Relaxed structures: Li4GeSiS6

In Li4GeSiS6, one Li atom in 12 (site 2 of 2) was replaced by Mg or Zn. All runs used one cell of 36 atoms, in which the atoms and the lattice relaxed.

Mg substituting for Li (site 2 of 2) in Li4GeSiS6 (Cm), 1 in 12, spin-polarized, relaxed in PBE (GPAW):
36
Lattice="6.7781 0.0056 6.2242 3.4433 -5.8635 -6.2918 3.4406 5.8475 -6.2782" pbc="T T T"
Si 5.632 -0.003 -9.356
S 4.778 -1.807 -8.709
S 7.784 -0.029 -8.617
Li 4.517 -1.94 -6.318
Li 4.523 1.944 -6.311
Ge 7.996 -0.012 -6.244
S 9.015 -1.868 -5.714
S 9.019 1.854 -5.744
S 5.637 -3.991 -5.644
S 5.621 3.97 -5.619
S 5.837 -0.015 -5.384
S 12.543 -0.006 -5.293
Li 2.331 1.998 -3.355
Li 2.28 -1.973 -3.304
Li 9.241 -1.951 -3.267
Li 9.199 1.979 -3.271
Mg 5.796 -3.939 -3.233
Si 5.724 -0.013 -3.151
Li 5.787 3.843 -3.241
S 8.183 -4.099 -2.591
S 4.704 -1.796 -2.572
S 4.687 1.714 -2.589
S 8.16 4.11 -2.617
S 11.522 1.79 -2.494
S 7.779 -0.02 -2.404
Li 4.455 1.959 -0.176
Li 7.891 4.01 -0.173
Li 7.921 -3.988 -0.114
Li 4.425 -1.944 -0.115
Ge 1.083 -0.04 -0.021
Ge 7.911 0.011 -0.016
S 8.932 -1.859 0.498
S 8.924 1.889 0.459
S 5.725 0.013 0.762
Si 5.728 -0.016 3.008
S 7.787 0.044 3.583

Zn substituting for Li (site 2 of 2) in Li4GeSiS6 (Cm), 1 in 12, spin-polarized, relaxed in PBE (GPAW):
36
Lattice="6.7005 -0.0109 6.2155 3.4531 -5.7975 -6.3217 3.4588 5.8297 -6.348" pbc="T T T"
Si 5.854 0.078 -9.586
S 7.964 0.042 -9.074
S 4.925 -1.687 -8.905
S 4.87 1.798 -8.897
Li 4.521 -1.759 -6.489
Li 4.539 1.832 -6.466
Ge 7.967 0.009 -6.35
S 5.558 3.979 -5.853
S 5.565 -3.896 -5.801
S 9.044 -1.849 -5.7
S 9.023 1.868 -5.673
S 12.512 0.067 -5.631
S 5.758 -0.007 -5.284
Zn 5.694 -3.861 -3.45
Li 5.691 3.752 -3.414
Li 9.224 -1.879 -3.325
Li 9.183 1.928 -3.293
Li 2.385 1.982 -3.327
Li 2.344 -1.906 -3.247
Si 5.634 -0.052 -3.134
S 7.971 -4.005 -2.697
S 8.044 4.055 -2.677
S 4.721 -1.897 -2.517
S 4.637 1.67 -2.466
S 7.716 -0.023 -2.38
Li 7.752 -3.83 -0.222
Li 7.795 3.897 -0.248
Li 4.469 -1.984 -0.07
Li 4.506 1.953 -0.082
Ge 1.044 0 0.02
Ge 7.888 0.003 -0.034
S 8.925 -1.839 0.525
S 8.917 1.861 0.474
S 5.726 -0.008 0.858
Si 5.536 -0.015 3.088
S 7.595 0.103 3.869
